Relaxed structures: In5BN5P

In In5BN5P, every P atom was replaced by As or Sb. Each began in the structure of In5BN5P, and the atoms and the lattice relaxed within its symmetry.

In5BN5P (Cm), unstable to distortion according to a learned potential, relaxed in PBEsol (VASP):
{"group": "Cm", "cell": {"a": 18.436, "b": 3.565, "c": 5.519, "beta": 92.26}, "sites": [["B", "2a", 0.1204, 0, 0.4801], ["In", "2a", 0.0616, 0.5, 0.0134], ["In", "2a", 0.1964, 0, 0.9872], ["In", "2a", 0.2676, 0.5, 0.5459], ["In", "2a", 0.4051, 0.5, 0.9834], ["In", "2a", 0.4553, 0, 0.5036], ["N", "2a", 0.0733, 0.5, 0.6138], ["N", "2a", 0.1033, 0, 0.2134], ["N", "2a", 0.1943, 0, 0.5981], ["N", "2a", 0.3906, 0.5, 0.5972], ["N", "2a", 0.4533, 0, 0.1146], ["P", "2a", 0.2788, 0.5, 0.0993]]}

In5BN5As (Cm), relaxed in PBEsol (VASP) (doubtful: the cells may differ in a second way, such as a distortion that only some of them made, so their differences needn't come from the stated change):
{"group": "Cm", "cell": {"a": 18.36, "b": 3.573, "c": 6.111, "beta": 102.11}, "sites": [["As", "2a", 0.2473, 0, 0.9518], ["B", "2a", 0.3361, 0.5, 0.6259], ["In", "2a", 0.0401, 0.5, 0.4463], ["In", "2a", 0.1094, 0, 0.9844], ["In", "2a", 0.2104, 0, 0.5137], ["In", "2a", 0.3509, 0.5, 0.1801], ["In", "2a", 0.4532, 0, 0.9141], ["N", "2a", 0.056, 0.5, 0.8143], ["N", "2a", 0.0962, 0, 0.3394], ["N", "2a", 0.2778, 0.5, 0.4485], ["N", "2a", 0.396, 0.5, 0.7895], ["N", "2a", 0.4266, 0, 0.2421]]}

In5BN5Sb (Cm), unstable to distortion according to a learned potential, relaxed in PBEsol (VASP) (doubtful: the result may have an error that comes from the set-up or the analysis):
{"group": "Cm", "cell": {"a": 21.291, "b": 3.321, "c": 5.403, "beta": 97.37}, "sites": [["B", "2a", 0.1049, 0, 0.4899], ["In", "2a", 0.0596, 0.5, 0.9803], ["In", "2a", 0.1934, 0, 0.0725], ["In", "2a", 0.2335, 0.5, 0.6331], ["In", "2a", 0.4051, 0.5, 0.895], ["In", "2a", 0.4704, 0, 0.4316], ["N", "2a", 0.069, 0.5, 0.5818], ["N", "2a", 0.1004, 0, 0.2052], ["N", "2a", 0.1688, 0, 0.6428], ["N", "2a", 0.4115, 0.5, 0.5091], ["N", "2a", 0.4615, 0, 0.0319], ["Sb", "2a", 0.3218, 0.5, 0.2768]]}
